Relaxed structures: CrNbCN

In CrNbCN, every Cr atom was replaced by Al, Zr, Mo or W. Each began in the structure of CrNbCN, and the atoms and the lattice relaxed within its symmetry.

MoNbCN (P4/mmm), unstable to distortion according to a learned potential, relaxed in PBEsol (VASP):
{"group": "P4/mmm", "cell": {"a": 3.103, "c": 4.325}, "sites": [["C", "1d", 0.5, 0.5, 0.5], ["Mo", "1c", 0.5, 0.5, 0], ["N", "1a", 0, 0, 0], ["Nb", "1b", 0, 0, 0.5]]}

WNbCN (P4/mmm), unstable to distortion according to a learned potential, relaxed in PBEsol (VASP):
{"group": "P4/mmm", "cell": {"a": 3.101, "c": 4.343}, "sites": [["C", "1d", 0.5, 0.5, 0.5], ["N", "1a", 0, 0, 0], ["Nb", "1b", 0, 0, 0.5], ["W", "1c", 0.5, 0.5, 0]]}

WNbCN (P4/mmm), held on the lattice of CrNbCN, relaxed in PBEsol (VASP):
{"group": "P4/mmm", "cell": {"a": 3.076, "c": 4.19}, "sites": [["C", "1d", 0.5, 0.5, 0.5], ["N", "1a", 0, 0, 0], ["Nb", "1b", 0, 0, 0.5], ["W", "1c", 0.5, 0.5, 0]]}
